Relaxed structures: Li2CoMnO4

In Li2CoMnO4, every Li atom was replaced by Na, Cu or Ag. Each began in the structure of Li2CoMnO4, and the atoms and the lattice relaxed within its symmetry.

Li2CoMnO4 (I-4m2), spin-polarized, relaxed in PBEsol (VASP):
{"group": "I-4m2", "cell": {"a": 3.97, "c": 8.198}, "sites": [["Co", "2c", 0, 0.5, 0.25], ["Li", "2b", 0, 0, 0.5], ["Li", "2d", 0, 0.5, 0.75], ["Mn", "2a", 0, 0, 0], ["O", "4e", 0, 0, 0.2298], ["O", "4f", 0, 0.5, 0.016]]}

Li2CoMnO4 (I-4m2), spin-polarized, relaxed in PW91 (SIESTA):
{"group": "I-4m2", "cell": {"a": 4.038, "c": 8.342}, "sites": [["Co", "2c", 0, 0.5, 0.25], ["Li", "2b", 0, 0, 0.5], ["Li", "2d", 0, 0.5, 0.75], ["Mn", "2a", 0, 0, 0], ["O", "4e", 0, 0, 0.2294], ["O", "4f", 0, 0.5, 0.0158]]}

Na2CoMnO4 (I-4m2), spin-polarized, unstable to distortion according to a learned potential, relaxed in PW91 (SIESTA) (doubtful):
{"group": "I-4m2", "cell": {"a": 4.395, "c": 8.679}, "sites": [["Co", "2c", 0, 0.5, 0.25], ["Mn", "2a", 0, 0, 0], ["Na", "2b", 0, 0, 0.5], ["Na", "2d", 0, 0.5, 0.75], ["O", "4e", 0, 0, 0.2161], ["O", "4f", 0, 0.5, 0.0322]]}

Cu2CoMnO4 (I-4m2), spin-polarized, relaxed in PW91 (SIESTA):
{"group": "I-4m2", "cell": {"a": 4.157, "c": 9.169}, "sites": [["Co", "2c", 0, 0.5, 0.25], ["Cu", "2b", 0, 0, 0.5], ["Cu", "2d", 0, 0.5, 0.75], ["Mn", "2a", 0, 0, 0], ["O", "4e", 0, 0, 0.2178], ["O", "4f", 0, 0.5, 0.0335]]}

Ag2CoMnO4 (I-4m2), spin-polarized, unstable to distortion according to a learned potential, relaxed in PW91 (SIESTA):
{"group": "I-4m2", "cell": {"a": 4.493, "c": 9.356}, "sites": [["Ag", "2b", 0, 0, 0.5], ["Ag", "2d", 0, 0.5, 0.75], ["Co", "2c", 0, 0.5, 0.25], ["Mn", "2a", 0, 0, 0], ["O", "4e", 0, 0, 0.2031], ["O", "4f", 0, 0.5, 0.0466]]}
